Relaxed structures: Pb3CdSn2Se6

In Pb3CdSn2Se6, one Pb atom in 6 (site 1 of 3) was replaced by Li, Ga or Bi. All runs used one cell of 24 atoms, in which the atoms and the lattice relaxed.

Pb3CdSn2Se6 (P1), relaxed in r2SCAN:
24
Lattice="0.0018 8.5544 0.0021 2.4934 -4.2784 -7.035 -11.1615 2.1363 0.0223" pbc="T T T"
Se 0.529 -2.14 -6.276
Se 0.53 2.138 -6.275
Pb -1.624 -0.003 -5.827
Pb -1.624 4.274 -5.826
Se -3.701 2.14 -5.138
Se -3.7 6.418 -5.137
Pb -5.87 -0.004 -4.682
Pb -5.869 4.273 -4.681
Se -7.961 2.143 -3.934
Se -7.96 6.42 -3.933
Cd 1.135 2.13 -3.526
Cd 1.136 6.408 -3.525
Se -0.61 -0.015 -2.946
Se -0.61 4.262 -2.945
Sn -2.98 2.146 -2.413
Sn -2.979 6.424 -2.411
Se -4.843 -0.007 -1.804
Se -4.843 4.27 -1.803
Sn -7.125 2.147 -1.263
Sn -7.124 6.424 -1.261
Se -8.995 4.274 -0.718
Se -8.994 8.551 -0.717
Pb -0.043 0.002 -0.048
Pb -0.042 4.279 -0.047

Pb3CdSn2Se6 (P1), relaxed in PBEsol:
24
Lattice="0.004 8.4615 0.0047 2.447 -4.2334 -6.9292 -10.9482 2.1102 0.0262" pbc="T T T"
Se 0.48 -2.118 -6.253
Se 0.482 2.112 -6.25
Pb -1.597 -0.006 -5.745
Pb -1.595 4.225 -5.743
Se -3.671 2.114 -5.117
Se -3.669 6.345 -5.114
Pb -5.758 -0.008 -4.609
Pb -5.756 4.223 -4.607
Se -7.875 2.117 -3.886
Se -7.873 6.348 -3.884
Cd 1.149 2.111 -3.483
Cd 1.151 6.342 -3.481
Se -0.65 -0.016 -2.898
Se -0.648 4.215 -2.895
Sn -2.843 2.121 -2.334
Sn -2.841 6.352 -2.331
Se -4.779 -0.009 -1.759
Se -4.777 4.222 -1.756
Sn -6.909 2.119 -1.183
Sn -6.907 6.35 -1.18
Se -8.836 4.224 -0.693
Se -8.834 8.455 -0.69
Pb -10.93 2.112 0.02
Pb -10.928 6.342 0.022

Li substituting for Pb (site 1 of 3) in Pb3CdSn2Se6 (P1), 1 in 6, relaxed in r2SCAN:
24
Lattice="0.0007 8.4109 -0.0011 2.467 -4.2044 -6.9915 -11.0232 2.1018 0.0278" pbc="T T T"
Se 0.632 -2.181 -6.284
Se 0.602 2.185 -6.303
Pb -1.465 -0.003 -5.763
Pb -1.548 4.205 -5.843
Se -3.637 2.087 -5.107
Se -3.654 6.328 -5.125
Pb -5.812 -0.029 -4.687
Pb -5.789 4.235 -4.662
Se -7.912 2.115 -3.881
Se -7.921 6.304 -3.871
Cd 1.151 -2.088 -3.518
Cd 1.138 2.086 -3.521
Se -0.667 4.188 -2.903
Se -0.663 0.001 -2.824
Sn -2.881 2.085 -2.406
Sn -2.882 6.314 -2.364
Se -4.784 -0.012 -1.773
Se -4.797 4.209 -1.763
Sn -7.026 2.122 -1.213
Sn -7.074 6.306 -1.233
Se -8.918 4.14 -0.682
Se -8.929 8.488 -0.697
Li -0.231 -0.006 -0.182
Pb -0.02 4.212 -0.037

Li substituting for Pb (site 1 of 3) in Pb3CdSn2Se6 (P1), 1 in 6, relaxed in PBEsol:
24
Lattice="0.0061 8.3373 0.002 2.4296 -4.1686 -6.8751 -10.83 2.0763 0.0411" pbc="T T T"
Se 0.611 -2.177 -6.24
Se 0.58 2.172 -6.249
Pb -1.44 -0.006 -5.657
Pb -1.541 4.163 -5.733
Se -3.595 2.06 -5.075
Se -3.606 6.271 -5.085
Pb -5.724 -0.032 -4.602
Pb -5.692 4.19 -4.58
Se -7.83 6.243 -3.878
Se -7.806 2.093 -3.835
Cd 1.15 -2.073 -3.463
Cd 1.137 2.071 -3.456
Se -0.684 4.154 -2.864
Se -0.665 -0.01 -2.739
Sn -2.782 2.061 -2.305
Sn -2.768 6.261 -2.252
Se -4.75 -0.014 -1.738
Se -4.745 4.173 -1.71
Sn -6.906 6.245 -1.182
Sn -6.831 2.098 -1.129
Se -8.794 4.082 -0.67
Se -8.802 8.43 -0.677
Li -0.059 -0.008 -0.069
Pb -10.798 6.248 0.037

Ga substituting for Pb (site 1 of 3) in Pb3CdSn2Se6 (P1), 1 in 6, relaxed in r2SCAN:
24
Lattice="-0.0077 8.4087 0.0044 2.4392 -4.2101 -7.0272 -11.0789 2.1121 -0.0404" pbc="T T T"
Se 0.554 -2.209 -6.351
Se 0.573 2.213 -6.349
Pb -1.513 -0.013 -5.881
Pb -1.626 4.183 -5.872
Se -3.687 6.34 -5.154
Se -3.713 2.07 -5.143
Pb -5.863 -0.023 -4.738
Pb -5.847 4.221 -4.729
Se -7.972 2.111 -3.938
Se -7.983 6.306 -3.907
Cd 1.128 -2.119 -3.605
Cd 1.136 2.117 -3.586
Se -0.605 0.013 -2.873
Se -0.649 4.2 -2.928
Sn -2.982 2.099 -2.436
Sn -2.949 6.329 -2.417
Se -4.828 4.242 -1.758
Se -4.873 8.37 -1.78
Sn -7.085 2.118 -1.269
Sn -7.18 6.327 -1.283
Se -9.015 4.131 -0.664
Se -9.002 8.498 -0.653
Ga -0.046 -0.008 -0.274
Pb -0.022 4.197 -0.06

Ga substituting for Pb (site 1 of 3) in Pb3CdSn2Se6 (P1), 1 in 6, relaxed in PBEsol:
24
Lattice="-0.0071 8.3524 0.0054 2.4316 -4.1827 -6.8661 -10.8937 2.0974 0.0135" pbc="T T T"
Pb -8.438 2.094 -6.846
Se 0.549 -2.182 -6.24
Se 0.572 2.191 -6.22
Pb -1.489 -0.003 -5.688
Pb -1.595 4.159 -5.711
Se -3.651 2.058 -5.117
Se -3.617 6.294 -5.065
Pb -5.752 -0.016 -4.596
Pb -5.735 4.184 -4.58
Se -7.872 6.264 -3.949
Se -7.838 2.096 -3.848
Cd 1.139 6.255 -3.453
Cd 1.146 2.089 -3.45
Se -0.686 4.161 -2.865
Se -0.638 -0.002 -2.763
Sn -2.828 2.083 -2.31
Sn -2.814 6.289 -2.282
Se -4.769 4.192 -1.711
Se -4.814 8.318 -1.741
Sn -6.981 6.283 -1.203
Sn -6.876 2.111 -1.149
Se -8.889 4.098 -0.672
Se -8.868 8.436 -0.664
Ga 0 0.008 -0.051

Bi substituting for Pb (site 1 of 3) in Pb3CdSn2Se6 (P1), 1 in 6, relaxed in r2SCAN:
24
Lattice="-0.0136 8.5168 -0.0395 2.5197 -4.2298 -7.022 -11.1665 2.1466 0.0416" pbc="T T T"
Se 0.582 -2.155 -6.302
Se 0.585 2.185 -6.281
Pb -1.672 0.012 -5.876
Pb -1.638 4.273 -5.847
Se -3.698 2.122 -5.154
Se -3.684 6.406 -5.145
Pb -5.881 0.021 -4.666
Pb -5.884 4.281 -4.712
Se -7.974 6.378 -3.963
Se -7.961 2.112 -3.914
Cd 1.168 -2.103 -3.545
Cd 1.151 2.19 -3.532
Se -0.622 4.343 -2.964
Se -0.588 0.078 -2.868
Sn -2.971 2.13 -2.416
Sn -2.948 6.399 -2.42
Se -4.844 0.038 -1.794
Se -4.861 4.328 -1.768
Sn -7.109 6.373 -1.287
Sn -7.106 2.134 -1.25
Se -9.009 4.272 -0.71
Se -9.051 8.596 -0.686
Bi -0.059 -0.031 -0.085
Pb -0.023 4.244 -0.076

Bi substituting for Pb (site 1 of 3) in Pb3CdSn2Se6 (P1), 1 in 6, relaxed in PBEsol:
24
Lattice="0.0064 8.4242 0.033 2.4491 -4.2373 -6.9177 -10.9824 2.0976 0.0265" pbc="T T T"
Bi -8.495 -2.142 -6.887
Se 0.501 -2.166 -6.29
Se 0.516 2.116 -6.233
Pb -1.622 -0.033 -5.729
Pb -1.614 4.186 -5.711
Se -3.689 2.067 -5.161
Se -3.666 6.3 -5.084
Pb -5.787 -0.021 -4.593
Pb -5.781 4.178 -4.575
Se -7.901 2.067 -3.875
Se -7.918 6.288 -3.931
Cd 1.162 2.1 -3.455
Cd 1.165 6.303 -3.441
Se -0.691 4.213 -2.873
Se -0.664 0.002 -2.835
Sn -2.819 2.107 -2.298
Sn -2.827 6.303 -2.295
Se -4.841 -0.022 -1.754
Se -4.816 4.224 -1.705
Sn -6.909 2.096 -1.167
Sn -6.872 6.32 -1.131
Se -8.913 4.164 -0.679
Se -8.901 8.452 -0.641
Pb -10.94 6.312 0.044
